Relaxed structures: TaAl3

Films of TaAl3 with (100) faces were cut to different thicknesses. Each has the bulk's composition, and bare surfaces. The in-plane lattice was held at the bulk's, and all atoms relaxed.

The (100) surface of TaAl3 (I4/mmm), 3.8 Å film, relaxed in PBEsol:
8
Lattice="3.8289 0 0 0 8.5024 0 0 0 14.9145" pbc="T T F"
Al 1.914 0 6.523
Al 0 2.171 6.512
Al 0 6.331 6.512
Ta 1.914 4.251 6.583
Ta 0 0 8.332
Al 1.914 2.08 8.403
Al 0 4.251 8.391
Al 1.914 6.423 8.403

The (100) surface of TaAl3 (I4/mmm), 7.7 Å film, relaxed in PBEsol:
16
Lattice="3.8289 0 0 0 8.5024 0 0 0 18.7434" pbc="T T F"
Al 1.914 0 6.461
Al 0 2.193 6.477
Al 0 6.31 6.477
Ta 1.914 4.251 6.618
Ta 0 0 8.38
Al 1.914 2.116 8.385
Al 1.914 6.387 8.385
Al 0 4.251 8.461
Al 1.914 0 10.282
Al 0 2.136 10.358
Ta 1.914 4.251 10.364
Al 0 6.367 10.358
Ta 0 0 12.125
Al 1.914 2.058 12.266
Al 0 4.251 12.282
Al 1.914 6.444 12.266

The (100) surface of TaAl3 (I4/mmm), 11.5 Å film, relaxed in PBEsol:
24
Lattice="3.8289 0 0 0 8.5024 0 0 0 22.5723" pbc="T T F"
Al 1.914 0 6.481
Al 0 2.204 6.475
Al 0 6.299 6.475
Ta 1.914 4.251 6.62
Ta 0 0 8.403
Al 1.914 2.118 8.377
Al 0 4.251 8.449
Al 1.914 6.385 8.377
Al 1.914 0 10.297
Al 0 2.128 10.326
Al 0 6.375 10.326
Ta 1.914 4.251 10.36
Ta 0 0 12.212
Al 1.914 2.123 12.247
Al 1.914 6.379 12.247
Al 0 4.251 12.275
Al 1.914 0 14.123
Al 0 2.133 14.195
Ta 1.914 4.251 14.169
Al 0 6.369 14.195
Ta 0 0 15.952
Al 1.914 2.047 16.097
Al 0 4.251 16.091
Al 1.914 6.455 16.097

The (100) surface of TaAl3 (I4/mmm), 15.3 Å film, relaxed in PBEsol:
32
Lattice="3.8289 0 0 0 8.5024 0 0 0 26.4012" pbc="T T F"
Al 1.914 0 6.487
Al 0 2.203 6.478
Al 0 6.3 6.478
Ta 1.914 4.251 6.621
Ta 0 0 8.409
Al 1.914 2.116 8.374
Al 0 4.251 8.444
Al 1.914 6.387 8.374
Al 1.914 0 10.304
Al 0 2.132 10.319
Al 0 6.371 10.319
Ta 1.914 4.251 10.357
Ta 0 0 12.231
Al 1.914 2.129 12.237
Al 1.914 6.373 12.237
Al 0 4.251 12.263
Al 1.914 0 14.139
Al 0 2.122 14.164
Ta 1.914 4.251 14.17
Al 0 6.38 14.164
Ta 0 0 16.044
Al 1.914 2.119 16.082
Al 0 4.251 16.097
Al 1.914 6.383 16.082
Al 1.914 0 17.957
Al 0 2.136 18.027
Ta 1.914 4.251 17.993
Al 0 6.367 18.027
Ta 0 0 19.78
Al 1.914 2.048 19.924
Al 0 4.251 19.914
Al 1.914 6.454 19.924
